Relaxed structures: Ag9Zn2Al

One point defect at a time was put into Ag9Zn2Al: Ag vacancy (site 1 of 4); Zn-on-Ag antisite (site 2 of 4). The perfect cell has 24 atoms. Its lattice was held, and the atoms relaxed.

Ag9Zn2Al (P4/mmm), relaxed in r2SCAN:
{"group": "P4/mmm", "cell": {"a": 4.046, "c": 12.131}, "sites": [["Ag", "1a", 0, 0, 0], ["Ag", "2e", 0, 0.5, 0.5], ["Ag", "2g", 0, 0, 0.3341], ["Ag", "4i", 0, 0.5, 0.1668], ["Al", "1c", 0.5, 0.5, 0], ["Zn", "2h", 0.5, 0.5, 0.333]]}

Ag9Zn2Al (P4/mmm), relaxed in PBEsol:
{"group": "P4/mmm", "cell": {"a": 4.005, "c": 12.026}, "sites": [["Ag", "1a", 0, 0, 0], ["Ag", "2e", 0, 0.5, 0.5], ["Ag", "2g", 0, 0, 0.3341], ["Ag", "4i", 0, 0.5, 0.167], ["Al", "1c", 0.5, 0.5, 0], ["Zn", "2h", 0.5, 0.5, 0.3337]]}

Ag9Zn2Al (P4/mmm), relaxed in r2SCAN+D3(BJ)-ATM:
{"group": "P4/mmm", "cell": {"a": 4.03, "c": 12.075}, "sites": [["Ag", "1a", 0, 0, 0], ["Ag", "2e", 0, 0.5, 0.5], ["Ag", "2g", 0, 0, 0.3341], ["Ag", "4i", 0, 0.5, 0.1669], ["Al", "1c", 0.5, 0.5, 0], ["Zn", "2h", 0.5, 0.5, 0.3331]]}

A neutral Ag vacancy (site 1 of 4) in Ag9Zn2Al (P4/mmm), 24-atom cell, relaxed in r2SCAN:
{"group": "I4/mmm", "cell": {"a": 5.722, "c": 24.261}, "sites": [["Ag", "2b", 0, 0, 0.5], ["Ag", "4e", 0, 0, 0.1659], ["Ag", "4e", 0, 0, 0.334], ["Ag", "8f", 0.25, 0.25, 0.25], ["Ag", "16m", 0.2462, 0.2462, 0.0806], ["Al", "4c", 0, 0.5, 0], ["Zn", "8g", 0, 0.5, 0.1654]]}

A neutral Ag vacancy (site 1 of 4) in Ag9Zn2Al (P4/mmm), 24-atom cell, relaxed in PBEsol:
{"group": "I4/mmm", "cell": {"a": 5.665, "c": 24.052}, "sites": [["Ag", "2b", 0, 0, 0.5], ["Ag", "4e", 0, 0, 0.1659], ["Ag", "4e", 0, 0, 0.334], ["Ag", "8f", 0.25, 0.25, 0.25], ["Ag", "16m", 0.2466, 0.2466, 0.0809], ["Al", "4c", 0, 0.5, 0], ["Zn", "8g", 0, 0.5, 0.1658]]}

A neutral Ag vacancy (site 1 of 4) in Ag9Zn2Al (P4/mmm), 24-atom cell, relaxed in r2SCAN+D3(BJ)-ATM:
{"group": "I4/mmm", "cell": {"a": 5.699, "c": 24.15}, "sites": [["Ag", "2b", 0, 0, 0.5], ["Ag", "4e", 0, 0, 0.1659], ["Ag", "4e", 0, 0, 0.3341], ["Ag", "8f", 0.25, 0.25, 0.25], ["Ag", "16m", 0.2461, 0.2461, 0.0806], ["Al", "4c", 0, 0.5, 0], ["Zn", "8g", 0, 0.5, 0.1655]]}

A neutral Zn-on-Ag antisite (site 2 of 4) in Ag9Zn2Al (P4/mmm), 24-atom cell, relaxed in r2SCAN:
{"group": "Fmmm", "cell": {"a": 8.092, "b": 8.092, "c": 24.261}, "sites": [["Ag", "4b", 0, 0, 0.5], ["Ag", "8d", 0.25, 0, 0.25], ["Ag", "8e", 0.25, 0.25, 0], ["Ag", "8i", 0, 0, 0.1681], ["Ag", "8i", 0, 0, 0.3349], ["Ag", "16j", 0.25, 0.25, 0.1657], ["Ag", "16n", 0.2409, 0, 0.0816], ["Al", "8c", 0, 0.25, 0.25], ["Zn", "4a", 0, 0, 0], ["Zn", "16m", 0, 0.2468, 0.4166]]}

A neutral Zn-on-Ag antisite (site 2 of 4) in Ag9Zn2Al (P4/mmm), 24-atom cell, relaxed in PBEsol:
{"group": "Fmmm", "cell": {"a": 8.011, "b": 8.011, "c": 24.052}, "sites": [["Ag", "4b", 0, 0, 0.5], ["Ag", "8d", 0.25, 0, 0.25], ["Ag", "8e", 0.25, 0.25, 0], ["Ag", "8i", 0, 0, 0.1679], ["Ag", "8i", 0, 0, 0.3345], ["Ag", "16j", 0.25, 0.25, 0.1656], ["Ag", "16n", 0.2412, 0, 0.0817], ["Al", "8c", 0, 0.25, 0.25], ["Zn", "4a", 0, 0, 0], ["Zn", "16m", 0, 0.2459, 0.4167]]}

A neutral Zn-on-Ag antisite (site 2 of 4) in Ag9Zn2Al (P4/mmm), 24-atom cell, relaxed in r2SCAN+D3(BJ)-ATM:
{"group": "Fmmm", "cell": {"a": 8.059, "b": 8.059, "c": 24.15}, "sites": [["Ag", "4b", 0, 0, 0.5], ["Ag", "8d", 0.25, 0, 0.25], ["Ag", "8e", 0.25, 0.25, 0], ["Ag", "8i", 0, 0, 0.168], ["Ag", "8i", 0, 0, 0.3349], ["Ag", "16j", 0.25, 0.25, 0.1657], ["Ag", "16n", 0.241, 0, 0.0816], ["Al", "8c", 0, 0.25, 0.25], ["Zn", "4a", 0, 0, 0], ["Zn", "16m", 0, 0.2469, 0.4167]]}
